Relaxed structures: BaAgGa3

Biaxial strain was applied to BaAgGa3 in the (001) plane. Positive strain is tensile. The atoms and the rest of the lattice relaxed, so that the only stress is the imposed one.

BaAgGa3 (I4mm), relaxed in BLYP (VASP):
{"group": "I4mm", "cell": {"a": 4.739, "c": 11.51}, "sites": [["Ag", "2a", 0, 0, 0.6254], ["Ba", "2a", 0, 0, 0.0018], ["Ga", "2a", 0, 0, 0.3828], ["Ga", "4b", 0, 0.5, 0.2529]]}

BaAgGa3 (I4mm), relaxed in OFR2 (VASP):
{"group": "I4mm", "cell": {"a": 4.502, "c": 11.016}, "sites": [["Ag", "2a", 0, 0, 0.6264], ["Ba", "2a", 0, 0, 0.9995], ["Ga", "2a", 0, 0, 0.3842], ["Ga", "4b", 0, 0.5, 0.2528]]}

BaAgGa3 (I4mm), relaxed in r2SCAN+D3(BJ) (GPAW):
{"group": "I4mm", "cell": {"a": 4.505, "c": 11.122}, "sites": [["Ag", "2a", 0, 0, 0.6265], ["Ba", "2a", 0, 0, 0.9996], ["Ga", "2a", 0, 0, 0.3845], ["Ga", "4b", 0, 0.5, 0.2525]]}

BaAgGa3 (I4mm), relaxed in HSE06 (our DFT code):
{"group": "I4mm", "cell": {"a": 4.516, "c": 11.423}, "sites": [["Ag", "2a", 0, 0, 0.6239], ["Ba", "2a", 0, 0, 0.9997], ["Ga", "2a", 0, 0, 0.3847], ["Ga", "4b", 0, 0.5, 0.2537]]}

BaAgGa3 (I4mm), relaxed in optB88-vdW (SIESTA):
{"group": "I4mm", "cell": {"a": 4.628, "c": 11.208}, "sites": [["Ag", "2a", 0, 0, 0.6242], ["Ba", "2a", 0, 0, 0.0012], ["Ga", "2a", 0, 0, 0.3842], ["Ga", "4b", 0, 0.5, 0.2531]]}

BaAgGa3 (I4mm), +0.8% biaxial strain in the (001) plane, relaxed in r2SCAN (our DFT code):
{"group": "I4mm", "cell": {"a": 4.573, "c": 11.092}, "sites": [["Ag", "2a", 0, 0, 0.6268], ["Ba", "2a", 0, 0, 0.0005], ["Ga", "2a", 0, 0, 0.3828], ["Ga", "4b", 0, 0.5, 0.2528]]}

BaAgGa3 (I4mm), +0.8% biaxial strain in the (001) plane, relaxed in PBEsol (our DFT code):
{"group": "I4mm", "cell": {"a": 4.532, "c": 10.911}, "sites": [["Ag", "2a", 0, 0, 0.6272], ["Ba", "2a", 0, 0, 0.9989], ["Ga", "2a", 0, 0, 0.3851], ["Ga", "4b", 0, 0.5, 0.2523]]}

BaAgGa3 (I4mm), +0.8% biaxial strain in the (001) plane, relaxed in BLYP (VASP):
{"group": "I4mm", "cell": {"a": 4.776, "c": 11.416}, "sites": [["Ag", "2a", 0, 0, 0.6263], ["Ba", "2a", 0, 0, 0.0017], ["Ga", "2a", 0, 0, 0.3825], ["Ga", "4b", 0, 0.5, 0.2526]]}

BaAgGa3 (I4mm), +0.8% biaxial strain in the (001) plane, relaxed in OFR2 (VASP):
{"group": "I4mm", "cell": {"a": 4.538, "c": 10.935}, "sites": [["Ag", "2a", 0, 0, 0.6272], ["Ba", "2a", 0, 0, 0.9996], ["Ga", "2a", 0, 0, 0.3839], ["Ga", "4b", 0, 0.5, 0.2525]]}

BaAgGa3 (I4mm), +0.8% biaxial strain in the (001) plane, relaxed in r2SCAN+D3(BJ) (GPAW):
{"group": "I4mm", "cell": {"a": 4.541, "c": 11.026}, "sites": [["Ag", "2a", 0, 0, 0.6274], ["Ba", "2a", 0, 0, 0.9996], ["Ga", "2a", 0, 0, 0.3842], ["Ga", "4b", 0, 0.5, 0.2523]]}

BaAgGa3 (I4mm), +0.8% biaxial strain in the (001) plane, relaxed in HSE06 (our DFT code):
{"group": "I4mm", "cell": {"a": 4.551, "c": 11.333}, "sites": [["Ag", "2a", 0, 0, 0.6249], ["Ba", "2a", 0, 0, 0.9999], ["Ga", "2a", 0, 0, 0.3841], ["Ga", "4b", 0, 0.5, 0.2534]]}

BaAgGa3 (I4mm), +0.8% biaxial strain in the (001) plane, relaxed in optB88-vdW (SIESTA):
{"group": "I4mm", "cell": {"a": 4.664, "c": 11.114}, "sites": [["Ag", "2a", 0, 0, 0.6251], ["Ba", "2a", 0, 0, 0.0012], ["Ga", "2a", 0, 0, 0.3836], ["Ga", "4b", 0, 0.5, 0.2529]]}

BaAgGa3 (I4mm), +1.6% biaxial strain in the (001) plane, relaxed in r2SCAN (our DFT code):
{"group": "I4mm", "cell": {"a": 4.609, "c": 11.012}, "sites": [["Ag", "2a", 0, 0, 0.6276], ["Ba", "2a", 0, 0, 0.0005], ["Ga", "2a", 0, 0, 0.3826], ["Ga", "4b", 0, 0.5, 0.2525]]}

BaAgGa3 (I4mm), +1.6% biaxial strain in the (001) plane, relaxed in PBEsol (our DFT code):
{"group": "I4mm", "cell": {"a": 4.568, "c": 10.823}, "sites": [["Ag", "2a", 0, 0, 0.6281], ["Ba", "2a", 0, 0, 0.999], ["Ga", "2a", 0, 0, 0.3847], ["Ga", "4b", 0, 0.5, 0.252]]}

BaAgGa3 (I4mm), +1.6% biaxial strain in the (001) plane, relaxed in BLYP (VASP):
{"group": "I4mm", "cell": {"a": 4.814, "c": 11.33}, "sites": [["Ag", "2a", 0, 0, 0.6273], ["Ba", "2a", 0, 0, 0.0016], ["Ga", "2a", 0, 0, 0.3824], ["Ga", "4b", 0, 0.5, 0.2522]]}

BaAgGa3 (I4mm), +1.6% biaxial strain in the (001) plane, relaxed in OFR2 (VASP):
{"group": "I4mm", "cell": {"a": 4.574, "c": 10.85}, "sites": [["Ag", "2a", 0, 0, 0.6282], ["Ba", "2a", 0, 0, 0.9996], ["Ga", "2a", 0, 0, 0.3835], ["Ga", "4b", 0, 0.5, 0.2522]]}

BaAgGa3 (I4mm), +1.6% biaxial strain in the (001) plane, relaxed in r2SCAN+D3(BJ) (GPAW):
{"group": "I4mm", "cell": {"a": 4.577, "c": 10.938}, "sites": [["Ag", "2a", 0, 0, 0.6282], ["Ba", "2a", 0, 0, 0.9996], ["Ga", "2a", 0, 0, 0.3838], ["Ga", "4b", 0, 0.5, 0.252]]}

BaAgGa3 (I4mm), +1.6% biaxial strain in the (001) plane, relaxed in HSE06 (our DFT code):
{"group": "I4mm", "cell": {"a": 4.588, "c": 11.248}, "sites": [["Ag", "2a", 0, 0, 0.6259], ["Ba", "2a", 0, 0, 0.0001], ["Ga", "2a", 0, 0, 0.3835], ["Ga", "4b", 0, 0.5, 0.2531]]}

BaAgGa3 (I4mm), +1.6% biaxial strain in the (001) plane, relaxed in optB88-vdW (SIESTA):
{"group": "I4mm", "cell": {"a": 4.701, "c": 11.023}, "sites": [["Ag", "2a", 0, 0, 0.6263], ["Ba", "2a", 0, 0, 0.0013], ["Ga", "2a", 0, 0, 0.383], ["Ga", "4b", 0, 0.5, 0.2526]]}

BaAgGa3 (I4mm), +2.4% biaxial strain in the (001) plane, relaxed in r2SCAN (our DFT code):
{"group": "I4mm", "cell": {"a": 4.646, "c": 10.925}, "sites": [["Ag", "2a", 0, 0, 0.6286], ["Ba", "2a", 0, 0, 0.0005], ["Ga", "2a", 0, 0, 0.3822], ["Ga", "4b", 0, 0.5, 0.2522]]}

BaAgGa3 (I4mm), +2.4% biaxial strain in the (001) plane, relaxed in PBEsol (our DFT code):
{"group": "I4mm", "cell": {"a": 4.604, "c": 10.732}, "sites": [["Ag", "2a", 0, 0, 0.6291], ["Ba", "2a", 0, 0, 0.9991], ["Ga", "2a", 0, 0, 0.3842], ["Ga", "4b", 0, 0.5, 0.2516]]}

BaAgGa3 (I4mm), +2.4% biaxial strain in the (001) plane, relaxed in BLYP (VASP):
{"group": "I4mm", "cell": {"a": 4.852, "c": 11.251}, "sites": [["Ag", "2a", 0, 0, 0.6282], ["Ba", "2a", 0, 0, 0.0015], ["Ga", "2a", 0, 0, 0.3822], ["Ga", "4b", 0, 0.5, 0.2519]]}

BaAgGa3 (I4mm), +2.4% biaxial strain in the (001) plane, relaxed in OFR2 (VASP):
{"group": "I4mm", "cell": {"a": 4.61, "c": 10.753}, "sites": [["Ag", "2a", 0, 0, 0.6292], ["Ba", "2a", 0, 0, 0.9998], ["Ga", "2a", 0, 0, 0.383], ["Ga", "4b", 0, 0.5, 0.2518]]}

BaAgGa3 (I4mm), +2.4% biaxial strain in the (001) plane, relaxed in r2SCAN+D3(BJ) (GPAW):
{"group": "I4mm", "cell": {"a": 4.614, "c": 10.85}, "sites": [["Ag", "2a", 0, 0, 0.6291], ["Ba", "2a", 0, 0, 0.9997], ["Ga", "2a", 0, 0, 0.3834], ["Ga", "4b", 0, 0.5, 0.2517]]}

BaAgGa3 (I4mm), +2.4% biaxial strain in the (001) plane, relaxed in HSE06 (our DFT code):
{"group": "I4mm", "cell": {"a": 4.624, "c": 11.174}, "sites": [["Ag", "2a", 0, 0, 0.6268], ["Ba", "2a", 0, 0, 0.0002], ["Ga", "2a", 0, 0, 0.3831], ["Ga", "4b", 0, 0.5, 0.2528]]}

BaAgGa3 (I4mm), +2.4% biaxial strain in the (001) plane, relaxed in optB88-vdW (SIESTA):
{"group": "I4mm", "cell": {"a": 4.738, "c": 10.936}, "sites": [["Ag", "2a", 0, 0, 0.6274], ["Ba", "2a", 0, 0, 0.0013], ["Ga", "2a", 0, 0, 0.3825], ["Ga", "4b", 0, 0.5, 0.2522]]}

BaAgGa3 (I4mm), +2.4% biaxial strain in the (001) plane, other dimensions held, relaxed in r2SCAN (our DFT code):
{"group": "I4mm", "cell": {"a": 4.646, "c": 11.177}, "sites": [["Ag", "2a", 0, 0, 0.6279], ["Ba", "2a", 0, 0, 0.0008], ["Ga", "2a", 0, 0, 0.3822], ["Ga", "4b", 0, 0.5, 0.2524]]}

BaAgGa3 (I4mm), +2.4% biaxial strain in the (001) plane, other dimensions held, relaxed in PBEsol (our DFT code):
{"group": "I4mm", "cell": {"a": 4.604, "c": 11.0}, "sites": [["Ag", "2a", 0, 0, 0.6282], ["Ba", "2a", 0, 0, 0.9992], ["Ga", "2a", 0, 0, 0.3846], ["Ga", "4b", 0, 0.5, 0.2518]]}

BaAgGa3 (I4mm), +2.4% biaxial strain in the (001) plane, other dimensions held, relaxed in BLYP (VASP):
{"group": "I4mm", "cell": {"a": 4.852, "c": 11.512}, "sites": [["Ag", "2a", 0, 0, 0.6273], ["Ba", "2a", 0, 0, 0.002], ["Ga", "2a", 0, 0, 0.382], ["Ga", "4b", 0, 0.5, 0.2522]]}

BaAgGa3 (I4mm), +2.4% biaxial strain in the (001) plane, other dimensions held, relaxed in OFR2 (VASP):
{"group": "I4mm", "cell": {"a": 4.61, "c": 11.017}, "sites": [["Ag", "2a", 0, 0, 0.6283], ["Ba", "2a", 0, 0, 0.9997], ["Ga", "2a", 0, 0, 0.3834], ["Ga", "4b", 0, 0.5, 0.2521]]}

BaAgGa3 (I4mm), +2.4% biaxial strain in the (001) plane, other dimensions held, relaxed in r2SCAN+D3(BJ) (GPAW):
{"group": "I4mm", "cell": {"a": 4.614, "c": 11.12}, "sites": [["Ag", "2a", 0, 0, 0.6284], ["Ba", "2a", 0, 0, 0], ["Ga", "2a", 0, 0, 0.3834], ["Ga", "4b", 0, 0.5, 0.252]]}

BaAgGa3 (I4mm), +2.4% biaxial strain in the (001) plane, other dimensions held, relaxed in HSE06 (our DFT code):
{"group": "I4mm", "cell": {"a": 4.624, "c": 11.428}, "sites": [["Ag", "2a", 0, 0, 0.6262], ["Ba", "2a", 0, 0, 0.0004], ["Ga", "2a", 0, 0, 0.3828], ["Ga", "4b", 0, 0.5, 0.2531]]}

BaAgGa3 (I4mm), +2.4% biaxial strain in the (001) plane, other dimensions held, relaxed in optB88-vdW (SIESTA):
{"group": "I4mm", "cell": {"a": 4.738, "c": 11.213}, "sites": [["Ag", "2a", 0, 0, 0.6266], ["Ba", "2a", 0, 0, 0.0014], ["Ga", "2a", 0, 0, 0.3834], ["Ga", "4b", 0, 0.5, 0.2522]]}
